Relaxed structures: MgZn2O3

In MgZn2O3, one Mg atom in 8 was replaced by Al, Ca or Cu. All runs used one cell of 48 atoms, in which the atoms and the lattice relaxed.

MgZn2O3 (C2221), relaxed in r2SCAN:
{"group": "C222_1", "cell": {"a": 4.536, "b": 13.684, "c": 4.562}, "sites": [["Mg", "4b", 0, 0.0839, 0.75], ["O", "4a", 0.246, 0, 0], ["O", "8c", 0.2494, 0.1663, 0.5006], ["Zn", "4b", 0, 0.25, 0.25], ["Zn", "4b", 0, 0.4171, 0.75]]}

MgZn2O3 (C2221), relaxed in r2SCAN+D3(BJ):
{"group": "C222_1", "cell": {"a": 4.519, "b": 13.637, "c": 4.547}, "sites": [["Mg", "4b", 0, 0.4161, 0.25], ["O", "4a", 0.2459, 0.5, 0], ["O", "8c", 0.2493, 0.3337, 0.4993], ["Zn", "4b", 0, 0.0829, 0.25], ["Zn", "4b", 0, 0.25, 0.75]]}

Al substituting for Mg in MgZn2O3 (C2221), 1 in 8, relaxed in r2SCAN:
48
Lattice="2.2676 -6.8426 4.5602 2.2676 6.8426 4.5602 -9.0731 0 0.0014" pbc="T T T"
Mg -4.541 -1.147 1.134
Mg -0.008 -1.136 1.132
Zn -2.256 1.115 1.135
Zn -6.811 1.161 1.141
O -7.931 -2.253 2.262
O -3.432 -2.287 2.281
O -5.667 0.012 2.252
O -1.11 -0.002 2.286
O -3.378 2.275 2.255
O 1.11 2.261 2.29
Zn -4.552 -3.407 3.444
Zn 0.014 -3.407 3.398
Zn -2.269 -1.151 3.421
Zn -6.805 -1.11 3.421
Mg -4.523 1.147 3.392
Mg -0.014 1.147 3.449
Zn -6.805 3.405 3.421
Zn -2.269 3.425 3.421
O 1.238 -4.663 4.452
O -3.412 -4.567 4.547
O -5.68 -2.253 4.581
O -1.105 -2.287 4.56
O -3.428 -0.002 4.555
O 1.13 0.012 4.59
O -5.648 2.261 4.551
O -1.159 2.275 4.586
O -3.42 4.566 4.573
O 1.144 4.561 4.567
Zn -2.267 -3.422 5.69
Zn 2.281 -3.427 5.701
Mg -4.53 -1.136 5.71
Mg 0.004 -1.147 5.707
Zn -2.281 1.115 5.707
Zn 2.273 1.161 5.701
Zn -4.551 3.415 5.701
Zn -0.003 3.42 5.712
O -3.414 -2.281 6.835
O 1.15 -2.276 6.829
O -1.124 -0.002 6.85
O -5.55 0.092 6.939
O -3.508 2.18 6.95
O 1.142 2.275 6.855
Zn -2.27 -1.151 7.963
Zn 2.267 -1.151 7.999
Al -4.538 1.141 7.982
Mg -0.001 1.151 7.981
O -3.526 0.092 9.024
O 1.121 -0.002 9.112

Al substituting for Mg in MgZn2O3 (C2221), 1 in 8, relaxed in PBEsol:
48
Lattice="2.2651 -6.8463 4.5624 2.2651 6.8463 4.5624 -9.0623 0 0.0009" pbc="T T T"
Mg -4.536 -1.152 1.134
Mg -0.008 -1.14 1.132
Zn -2.252 1.113 1.135
Zn -6.804 1.162 1.14
O -3.368 2.281 2.249
O -7.917 -2.257 2.268
O -3.425 -2.293 2.287
O -5.665 0.012 2.251
O -1.112 -0.002 2.289
O 1.112 2.266 2.288
Zn -4.547 -3.41 3.447
Zn 0.015 -3.41 3.398
Zn -2.266 -1.152 3.422
Zn -6.797 -1.109 3.423
Mg -4.517 1.152 3.391
Zn -6.797 3.406 3.423
Zn -2.266 3.426 3.422
Mg -0.015 1.152 3.453
O 1.232 -4.658 4.461
O -3.411 -4.565 4.555
O -5.677 -2.257 4.577
O -1.107 -2.293 4.557
O -3.419 -0.002 4.556
O 1.133 0.012 4.593
O -5.644 2.266 4.556
O -1.164 2.281 4.595
O -3.42 4.564 4.569
O 1.14 4.558 4.564
Zn -2.263 -3.423 5.692
Zn 2.28 -3.429 5.703
Mg 0.004 -1.152 5.71
Mg -4.524 -1.14 5.712
Zn -2.28 1.113 5.71
Zn 2.272 1.162 5.704
Zn -4.547 3.418 5.704
Zn -0.003 3.423 5.714
O -3.406 -2.288 6.843
O 1.154 -2.282 6.837
O -1.126 -0.002 6.854
O -5.549 0.091 6.941
O -3.499 2.188 6.946
O 1.144 2.281 6.852
Zn -2.268 -1.15 7.965
Zn 2.266 -1.15 8.004
Al -4.532 1.146 7.985
Mg -0.001 1.156 7.985
O -3.515 0.091 9.029
O 1.125 -0.002 9.116

Al substituting for Mg in MgZn2O3 (C2221), 1 in 8, relaxed in r2SCAN+D3(BJ):
48
Lattice="2.2591 -6.8193 4.5447 2.2591 6.8193 4.5447 -9.0394 0 0.0015" pbc="T T T"
Mg -4.523 -1.142 1.13
Mg -0.007 -1.132 1.128
Zn -2.248 1.112 1.131
Zn -6.786 1.156 1.136
O -5.645 0.012 2.244
O -3.366 2.268 2.248
O -3.419 -2.279 2.272
O -7.901 -2.245 2.254
O -1.105 -0.002 2.279
O 1.105 2.252 2.283
Zn -4.536 -3.395 3.431
Zn 0.015 -3.395 3.388
Zn -6.78 -1.105 3.41
Zn -2.26 -1.147 3.409
Mg -4.506 1.143 3.38
Mg -0.015 1.143 3.438
Zn -6.78 3.392 3.41
Zn -2.26 3.414 3.409
O 1.232 -4.646 4.437
O -3.4 -4.552 4.531
O -1.101 -2.279 4.546
O -3.416 -0.002 4.54
O -5.626 2.252 4.535
O -5.659 -2.245 4.566
O 1.124 0.012 4.574
O -1.155 2.268 4.571
O 1.141 4.546 4.551
O -3.406 4.551 4.558
Zn -2.26 -3.411 5.671
Zn 2.271 -3.417 5.681
Mg -4.514 -1.132 5.69
Mg 0.002 -1.142 5.688
Zn -2.273 1.112 5.687
Zn 2.265 1.156 5.682
Zn -4.532 3.403 5.682
Zn -0.002 3.409 5.692
O -3.403 -2.273 6.812
O 1.145 -2.268 6.805
O -1.12 -0.002 6.828
O 1.138 2.267 6.832
O -5.53 0.09 6.914
O -3.494 2.173 6.926
Zn -2.262 -1.146 7.937
Zn 2.26 -1.146 7.971
Al -4.521 1.137 7.955
Mg -0.001 1.147 7.954
O -3.512 0.09 8.995
O 1.117 -0.002 9.08

Ca substituting for Mg in MgZn2O3 (C2221), 1 in 8, relaxed in r2SCAN:
48
Lattice="2.2764 -6.8774 4.5879 2.2764 6.8774 4.5879 -9.114 0 0.0042" pbc="T T T"
O -3.439 0.009 0.011
O -7.876 -0.112 0.126
Mg -4.549 -1.155 1.157
Mg 0.009 -1.199 1.187
Zn -6.781 1.127 1.191
Zn -2.337 1.147 1.204
O -3.373 -2.262 2.277
O 1.129 -2.344 2.321
O -5.656 -0.026 2.342
O -1.122 0.002 2.277
O -7.954 2.299 2.282
O -3.473 2.288 2.349
Zn -4.488 -3.418 3.419
Zn -6.837 -1.179 3.445
Zn -2.28 -1.108 3.443
Mg 0.021 1.151 3.394
Zn -2.28 3.425 3.443
Zn -6.837 3.455 3.445
Zn -0.072 -3.418 3.466
Mg -4.581 1.151 3.491
O 1.096 -0.026 4.544
O -1.087 2.288 4.537
O -3.407 -4.595 4.594
O -5.689 -2.344 4.564
O -1.187 -2.262 4.608
O -3.439 0.002 4.608
O -5.721 2.299 4.608
O -3.384 4.599 4.577
O 1.144 4.603 4.586
O 0.995 -4.468 4.732
Mg -4.569 -1.199 5.698
Mg -0.011 -1.155 5.729
Zn -2.223 1.147 5.681
Zn 2.221 1.127 5.694
Zn 0.004 3.44 5.716
Zn -4.552 3.479 5.696
Zn -2.287 -3.438 5.757
Zn 2.268 -3.398 5.777
O -3.278 2.41 6.741
O 3.316 -0.112 6.76
O -3.428 -2.274 6.888
O 1.101 -2.278 6.896
O -1.121 0.009 6.874
O 1.123 2.283 6.879
Zn -2.248 -1.155 8.023
Zn 2.241 -1.155 8.038
Ca -4.561 1.194 8.033
Mg -0.004 1.15 8.031

Ca substituting for Mg in MgZn2O3 (C2221), 1 in 8, relaxed in PBEsol:
48
Lattice="2.2742 -6.8777 4.5892 2.2742 6.8777 4.5892 -9.104 0 0.0037" pbc="T T T"
O -3.43 0.008 0.011
O -7.87 -0.106 0.118
Mg -4.545 -1.159 1.157
Mg 0.008 -1.202 1.186
Zn -6.777 1.127 1.189
Zn -2.332 1.146 1.201
O -3.368 -2.268 2.284
O 1.133 -2.345 2.325
O -5.655 -0.024 2.34
O -1.125 0.002 2.278
O -7.942 2.304 2.277
O -3.463 2.292 2.341
Zn -4.487 -3.421 3.421
Zn -6.829 -1.175 3.445
Zn -2.277 -1.108 3.444
Mg 0.02 1.156 3.397
Zn -2.277 3.424 3.444
Zn -6.829 3.453 3.445
Zn -0.068 -3.421 3.466
Mg -4.575 1.156 3.49
O 1.1 -0.024 4.547
O -1.092 2.292 4.546
O -3.408 -4.591 4.6
O -5.688 -2.345 4.562
O -1.186 -2.268 4.603
O -3.43 0.002 4.609
O -5.717 2.304 4.614
O -3.386 4.594 4.574
O 1.138 4.599 4.582
O 0.998 -4.472 4.73
Mg -4.562 -1.202 5.701
Mg -0.01 -1.159 5.731
Zn -2.223 1.146 5.686
Zn 2.222 1.127 5.699
Zn 0.004 3.441 5.719
Zn -4.547 3.477 5.701
Zn -2.285 -3.437 5.757
Zn 2.266 -3.4 5.776
O -3.279 2.406 6.747
O 3.315 -0.106 6.769
O -3.419 -2.279 6.894
O 1.106 -2.284 6.903
O -1.124 0.008 6.876
O 1.127 2.287 6.877
Zn -2.248 -1.153 8.026
Zn 2.241 -1.153 8.04
Ca -4.555 1.196 8.035
Mg -0.003 1.155 8.033

Ca substituting for Mg in MgZn2O3 (C2221), 1 in 8, relaxed in r2SCAN+D3(BJ):
48
Lattice="2.2675 -6.8542 4.5721 2.2675 6.8542 4.5721 -9.0795 0 0.0046" pbc="T T T"
O -3.427 0.009 0.012
O -7.847 -0.112 0.126
Mg -4.533 -1.151 1.153
Mg 0.008 -1.195 1.183
Zn -6.754 1.123 1.187
Zn -2.33 1.142 1.202
O -3.36 -2.254 2.269
O 1.124 -2.337 2.313
O -5.634 -0.027 2.335
O -1.116 0.002 2.269
O -7.923 2.291 2.274
O -3.462 2.28 2.343
Zn -4.469 -3.407 3.408
Zn -6.811 -1.176 3.433
Zn -2.272 -1.102 3.431
Mg 0.022 1.147 3.381
Zn -6.811 3.444 3.433
Zn -2.272 3.413 3.431
Zn -0.074 -3.407 3.455
Mg -4.565 1.147 3.481
O -5.667 -2.337 4.549
O 1.09 -0.027 4.527
O -1.081 2.28 4.52
O -3.393 -4.58 4.578
O -1.183 -2.254 4.593
O -3.427 0.002 4.593
O -5.7 2.291 4.593
O -3.371 4.584 4.561
O 1.14 4.588 4.57
O 0.989 -4.452 4.717
Zn -2.279 -3.426 5.738
Mg -4.552 -1.195 5.679
Mg -0.011 -1.151 5.709
Zn -2.214 1.142 5.661
Zn 2.211 1.123 5.675
Zn 0.003 3.428 5.696
Zn -4.536 3.468 5.676
Zn 2.26 -3.386 5.758
O 3.303 -0.112 6.736
O -3.265 2.402 6.717
O -3.415 -2.266 6.864
O 1.096 -2.27 6.873
O -1.116 0.009 6.85
O 1.118 2.274 6.856
Zn -2.24 -1.15 7.994
Zn 2.232 -1.15 8.012
Mg -0.004 1.146 8.003
Ca -4.544 1.192 8.005

Cu substituting for Mg in MgZn2O3 (C2221), 1 in 8, spin-polarized, relaxed in r2SCAN:
48
Lattice="2.2401 -6.8781 4.5867 2.2401 6.8781 4.5867 -8.961 0 0.0003" pbc="T T T"
O -7.895 -0.034 0.028
Mg -4.474 -1.149 1.141
Zn -6.75 1.14 1.139
Zn -2.207 1.148 1.141
Mg -0.036 -1.165 1.166
O -3.374 -2.303 2.291
O 1.11 -2.276 2.297
O -5.588 0.006 2.279
O -1.111 -0.001 2.312
O -3.348 2.289 2.285
O 1.114 2.285 2.31
Zn -4.517 -3.455 3.431
Zn 0.036 -3.455 3.449
Zn -2.24 -1.163 3.44
Zn -6.721 -1.129 3.44
Mg -4.475 1.154 3.425
Zn -6.721 3.44 3.44
Zn -2.24 3.45 3.44
Mg -0.006 1.154 3.456
O -1.119 -6.866 4.588
O -3.379 -4.599 4.572
O 1.18 -4.563 4.617
O -5.591 -2.276 4.583
O -1.107 -2.303 4.589
O -3.37 -0.001 4.568
O 1.107 0.006 4.602
O -5.595 2.285 4.571
O -1.132 2.289 4.595
O -3.363 4.613 4.576
O 1.114 4.574 4.597
Zn -2.24 -3.459 5.72
Mg -4.444 -1.165 5.714
Mg -0.007 -1.149 5.739
Zn -2.274 1.148 5.74
Zn 2.269 1.14 5.741
Zn 0 3.419 5.747
Zn -4.511 3.472 5.706
Zn 2.27 -3.406 5.761
O -3.421 2.315 6.85
O -3.355 -2.304 6.87
O 1.122 -2.265 6.891
O -5.546 -0.034 6.852
O -1.122 0.012 6.879
O 1.138 2.279 6.895
Zn -2.265 -1.129 8.019
Zn 2.265 -1.129 8.034
Cu -4.481 1.135 8.027
Mg 0 1.151 8.027

Cu substituting for Mg in MgZn2O3 (C2221), 1 in 8, spin-polarized, relaxed in PBEsol:
48
Lattice="2.2386 -6.8788 4.5863 2.2386 6.8788 4.5863 -8.9554 0 0.0004" pbc="T T T"
O -7.883 -0.031 0.024
Mg -4.473 -1.154 1.142
Zn -6.747 1.141 1.137
Zn -2.203 1.145 1.137
Mg -0.036 -1.166 1.162
O -3.371 -2.309 2.298
O 1.114 -2.278 2.3
O -5.59 0.008 2.277
O -1.114 -0.001 2.313
O -3.339 2.293 2.278
O 1.116 2.289 2.304
Zn -4.518 -3.458 3.434
Zn 0.04 -3.458 3.446
Zn -2.239 -1.164 3.44
Zn -6.717 -1.126 3.44
Mg -4.471 1.159 3.423
Zn -6.717 3.44 3.44
Zn -2.239 3.449 3.44
Mg -0.007 1.159 3.457
O -1.116 -6.868 4.588
O -3.38 -4.595 4.578
O 1.178 -4.565 4.617
O -5.592 -2.278 4.58
O -1.107 -2.309 4.582
O -3.363 -0.001 4.567
O 1.112 0.008 4.602
O -5.594 2.289 4.576
O -1.139 2.293 4.602
O -3.365 4.608 4.57
O 1.108 4.57 4.592
Zn -2.237 -3.458 5.719
Mg -4.442 -1.166 5.717
Mg -0.005 -1.154 5.738
Zn -2.275 1.145 5.743
Zn 2.269 1.141 5.743
Zn -0.002 3.421 5.747
Zn -4.506 3.471 5.708
Zn 2.267 -3.408 5.758
O -3.417 2.314 6.85
O -3.348 -2.309 6.875
O 1.126 -2.271 6.896
O -5.55 -0.031 6.856
O -1.124 0.011 6.878
O 1.141 2.284 6.888
Zn -2.264 -1.127 8.018
Zn 2.263 -1.127 8.035
Cu -4.478 1.137 8.026
Mg 0 1.156 8.026

Cu substituting for Mg in MgZn2O3 (C2221), 1 in 8, spin-polarized, relaxed in r2SCAN+D3(BJ):
48
Lattice="2.2294 -6.8586 4.5728 2.2294 6.8586 4.5728 -8.9186 0 0.0005" pbc="T T T"
O -7.861 -0.036 0.028
Mg -4.452 -1.145 1.138
Zn -6.72 1.135 1.135
Zn -2.195 1.145 1.137
Mg -0.038 -1.163 1.164
O -3.359 -2.297 2.284
O 1.104 -2.269 2.29
O -5.561 0.006 2.271
O -1.105 -0.001 2.306
O -3.332 2.282 2.279
O 1.109 2.277 2.304
Zn -4.497 -3.446 3.42
Zn 0.037 -3.446 3.44
Zn -2.23 -1.161 3.43
Zn -6.689 -1.124 3.43
Mg -4.453 1.151 3.413
Mg -0.007 1.151 3.446
Zn -6.689 3.431 3.43
Zn -2.23 3.441 3.43
O -1.113 -6.846 4.574
O -3.364 -4.588 4.557
O 1.177 -4.549 4.604
O -5.564 -2.269 4.569
O -1.101 -2.297 4.576
O -3.354 -0.001 4.553
O 1.101 0.006 4.589
O -5.568 2.277 4.556
O -1.128 2.282 4.581
O -3.346 4.601 4.562
O 1.108 4.56 4.584
Zn -2.23 -3.452 5.702
Zn 2.261 -3.394 5.746
Mg -4.422 -1.163 5.696
Mg -0.008 -1.145 5.722
Zn -2.265 1.145 5.723
Zn 2.26 1.135 5.725
Zn 0 3.407 5.73
Zn -4.491 3.465 5.686
O -3.338 -2.299 6.848
O -5.518 -0.036 6.832
O -3.407 2.309 6.828
O 1.116 -2.257 6.871
O -1.117 0.012 6.858
O 1.134 2.271 6.875
Zn -2.256 -1.124 7.995
Zn 2.255 -1.124 8.01
Cu -4.46 1.134 8.003
Mg 0 1.147 8.003
